Pt4CoRuCu8 (P2/m)

Pt4CoRuCu8 was built from Pt2NiCu4 (R-3m; itself made from Cu by substitution) by replacing 50% of the Ni by Co in an ordered pattern, then replacing Ni by Ru.

The geometry is from PBEsol (VASP, 500 eV cutoff) under symmetry constraints. Single-point runs followed with r2SCAN (VASP). Values from the machine-learned potential MACE-MPA-0 follow a separate relaxation.

Computing times, on virtual CPUs of a shared Intel Xeon server
Method | k-points | One run
PBEsol (VASP) | 11×7×2 | not given
r2SCAN (VASP) | 11×7×2 | not given
MACE-MPA-0 | n/a | under 1 s on 1 CPU
PBEsol+DMFT (w2dynamics) | 14×8×2 | 13 min on 16 CPUs
One run is the wall time to compute the 14-atom cell from scratch, at fixed geometry with those k-points, plus any analysis of its bands, orbitals and charges, which differs between methods. DMFT's k-points and times are for primitive cells, which can have fewer atoms, and one run covers its bands and all the iterations of its loop.

The density of states is a broadened average over interpolated bands, and can be 20% or more from the value at the Fermi level itself. The spins were started parallel, and another order may lie lower.

Property | PBEsol | MACE-MPA-0 | r2SCAN
Formation energy (eV/atom) | 0.003 | −0.019 | n/a
Spin moment per atom (μB) | 0.13 | n/a | 0.18
Volume per atom (Å³) | 12.74 | 13.35 | n/a
Bulk modulus (GPa) | n/a | 183 | n/a
Density of states within 0.4 eV of E_F (states/eV per atom) | 0.64 | n/a | 0.50

It has no band gap in PBEsol. Dynamical mean-field theory (PBEsol+DMFT in w2dynamics; U = 7.3 eV and J = 0.88 eV on Co d; U = 4.7 eV and J = 0.62 eV on Ru d) describes the paramagnet at 600 K. Such results depend on U and J. The paramagnet is a metal whose quasiparticles are damped, so its mass enhancement is rough. It has a mass enhancement of 2.1 and unscreened d moments of up to 1.2 μB.

At 0 K, MACE-MPA-0 finds no imaginary vibration at the zone centre.

data_Pt4CoRuCu8
_symmetry_space_group_name_H-M 'P2/m'
_symmetry_Int_Tables_number 10
_cell_length_a 4.581
_cell_length_b 2.641
_cell_length_c 14.825
_cell_angle_alpha 90
_cell_angle_beta 96.09
_cell_angle_gamma 90
loop_
_atom_site_label
_atom_site_fract_x
_atom_site_fract_y
_atom_site_fract_z
Co1 0 0.5 0.5
Ru1 0.5 0 0.5
Cu1 0.206 0 0.6379
Cu2 0.2854 0.5 0.3604
Cu3 0.8555 0.5 0.0666
Cu4 0.3562 0 0.0667
Pt1 0.0723 0 0.2134
Pt2 0.5726 0.5 0.2139